Relaxed structures: Co3Ni3Ge2Si2

In Co3Ni3Ge2Si2, every Co atom was replaced by Ru, Pd or Ir. Each began in the structure of Co3Ni3Ge2Si2, and the atoms and the lattice relaxed within its symmetry.

Co3Ni3Ge2Si2 (Cm), relaxed in PBEsol:
{"group": "Cm", "cell": {"a": 11.671, "b": 3.791, "c": 6.583, "beta": 124.25}, "sites": [["Co", "2a", 0.2398, 0, 0.2334], ["Co", "2a", 0.3737, 0.5, 0.1987], ["Co", "2a", 0.3755, 0, 0.7185], ["Ge", "2a", 0.2639, 0.5, 0.4305], ["Ge", "2a", 0.494, 0, 0.4935], ["Ni", "2a", 0.1186, 0.5, 0.9494], ["Ni", "2a", 0.119, 0, 0.4542], ["Ni", "2a", 0.2445, 0.5, 0.7489], ["Si", "2a", 0.2722, 0, 0.9388], ["Si", "2a", 0.4988, 0.5, 0.0008]]}

Ru3Ni3Ge2Si2 (Cm), relaxed in PBEsol:
{"group": "Cm", "cell": {"a": 12.315, "b": 3.855, "c": 6.819, "beta": 123.19}, "sites": [["Ge", "2a", 0.3135, 0.5, 0.1026], ["Ge", "2a", 0.4904, 0, 0.593], ["Ni", "2a", 0.1239, 0.5, 0.2718], ["Ni", "2a", 0.1243, 0, 0.8011], ["Ni", "2a", 0.198, 0.5, 0.6902], ["Ru", "2a", 0.2647, 0, 0.2463], ["Ru", "2a", 0.3717, 0.5, 0.6096], ["Ru", "2a", 0.3751, 0, 0.9516], ["Si", "2a", 0.0246, 0, 0.029], ["Si", "2a", 0.2139, 0, 0.5381]]}

Pd3Ni3Ge2Si2 (Cm), unstable to distortion according to a learned potential, relaxed in PBEsol:
{"group": "Cm", "cell": {"a": 12.429, "b": 3.841, "c": 6.804, "beta": 121.52}, "sites": [["Ge", "2a", 0.0066, 0.5, 0.5236], ["Ge", "2a", 0.1796, 0.5, 0.3549], ["Ni", "2a", 0.1264, 0, 0.492], ["Ni", "2a", 0.1327, 0.5, 0.964], ["Ni", "2a", 0.2375, 0.5, 0.7349], ["Pd", "2a", 0.2706, 0, 0.2781], ["Pd", "2a", 0.3912, 0, 0.7621], ["Pd", "2a", 0.3971, 0.5, 0.1669], ["Si", "2a", 0.0169, 0, 0.9832], ["Si", "2a", 0.2415, 0, 0.9071]]}

Ir3Ni3Ge2Si2 (Cm), relaxed in PBEsol:
{"group": "Cm", "cell": {"a": 12.227, "b": 3.87, "c": 7.027, "beta": 123.72}, "sites": [["Ge", "2a", 0.2707, 0, 0.5809], ["Ge", "2a", 0.4982, 0, 0.4932], ["Ir", "2a", 0.1146, 0, 0.807], ["Ir", "2a", 0.1153, 0.5, 0.276], ["Ir", "2a", 0.2721, 0.5, 0.7763], ["Ni", "2a", 0.2526, 0, 0.2468], ["Ni", "2a", 0.3736, 0, 0.0697], ["Ni", "2a", 0.3736, 0.5, 0.5046], ["Si", "2a", 0.0057, 0, 0.0168], ["Si", "2a", 0.2237, 0.5, 0.062]]}

Ru3Ni3Ge2Si2 (Cm), held on the lattice of Co3Ni3Ge2Si2, relaxed in r2SCAN:
{"group": "Cm", "cell": {"a": 11.697, "b": 3.796, "c": 6.595, "beta": 124.21}, "sites": [["Ge", "2a", 0.007, 0.5, 0.6367], ["Ge", "2a", 0.1727, 0, 0.4635], ["Ni", "2a", 0.3025, 0, 0.2948], ["Ni", "2a", 0.3747, 0.5, 0.5455], ["Ni", "2a", 0.3766, 0, 0.0205], ["Ru", "2a", 0.1249, 0.5, 0.1919], ["Ru", "2a", 0.1304, 0, 0.866], ["Ru", "2a", 0.2325, 0.5, 0.7083], ["Si", "2a", 0.3032, 0.5, 0.123], ["Si", "2a", 0.4754, 0.5, 0.983]]}

Ru3Ni3Ge2Si2 (Cm), held on the lattice of Co3Ni3Ge2Si2, relaxed in PBEsol:
{"group": "Cm", "cell": {"a": 11.671, "b": 3.791, "c": 6.583, "beta": 124.25}, "sites": [["Ge", "2a", 0.3311, 0.5, 0.5385], ["Ge", "2a", 0.4939, 0, 0.3607], ["Ni", "2a", 0.1223, 0.5, 0.9798], ["Ni", "2a", 0.1253, 0, 0.4539], ["Ni", "2a", 0.1987, 0.5, 0.7055], ["Ru", "2a", 0.2677, 0, 0.2911], ["Ru", "2a", 0.3681, 0.5, 0.1346], ["Ru", "2a", 0.3745, 0, 0.8084], ["Si", "2a", 0.0245, 0, 0.0206], ["Si", "2a", 0.1939, 0, 0.8735]]}
